NiIr2Sn2 (I41/amd)

The starting structure is that of Li2AuSn2 (I41/amd), with Au replaced by Ni, and Li replaced by Ir.

VASP relaxed the atoms and the lattice in PBE, with PBE PAW potentials (Ni_pv, Sn_d, Ir), a 520 eV cutoff, Gaussian smearing of 0.1 eV and 7×7×7 k-points along the computed cell's own vectors. The spins are collinear and spin–orbit coupling is left out, so no moment has an orbital part. An atom's moment is the part within a sphere round it, so the atoms' moments needn't add up to the cell's.

Computing times, on virtual CPUs of a shared server
Method | k-points | Work | Runs | Total CPU time
PBE (VASP) | 7×7×7 | 1 cell of 10 atoms, relaxed | 6 | 4.8 h
A total includes any relaxation, mostly from another method's geometry, and further runs for band edges, spin states, other properties or references, whose cells and meshes can differ.

A machine-learned potential finds that the relaxed structure, once disturbed, distorts and gains about 119 meV per atom or more. The atoms moved far, or the cell changed much in shape, as it relaxed. So its bonds may not be those of the starting structure. The PBE formation energy is against the pure elements, each relaxed by the same method, and has no fitted corrections. In a test on known compounds, such values lay typically 0.05 eV per atom from measured enthalpies, and over 0.18 in one case of ten.

Property | Method and value
Net spin moment of the 10-atom cell | PBE gives 0.00 μB
Formation energy | PBE gives 0.081 eV/atom
Volume | PBE gives 17.56 Å³ per atom

In PBE the state given has no atom with a moment of 0.1 μB or more, and no gap or one of under 0.1 eV. Its spins started with sizes of 1.5 μB on Ni. The crystal was first relaxed from a start with parallel spins, and two other patterns of signs were then tried at that geometry. Both ended with much the same moments as the first. An order that wasn't tried may lie lower. The relaxation kept the symmetry of the atoms and their starting spins. Any distortions of under 0.02 Å were then averaged out.

As the formation energy is positive, the crystal is unstable against its elements in this method.

The crystal is tetragonal (I41/amd). Its 10-atom cell in extended XYZ format, in Å:
10
Lattice="0 -3.9512 0 -3.9512 0 0 1.9756 -1.9756 -11.2462" pbc="T T T"
Ni -1.976 -1.976 0
Ni 0 -1.976 -5.623
Sn 0 -3.951 -4.134
Sn -1.976 -3.951 -9.757
Sn -1.976 -3.951 -1.489
Sn -1.976 -1.976 -7.113
Ir 0 -1.976 -1.882
Ir 0 -3.951 -7.505
Ir -1.976 -1.976 -3.741
Ir 0 -1.976 -9.364

Spin moments in μB, in the same order of atoms:
PBE: 0.00 0.00 0.00 0.00 0.00 0.00 0.00 0.00 0.00 0.00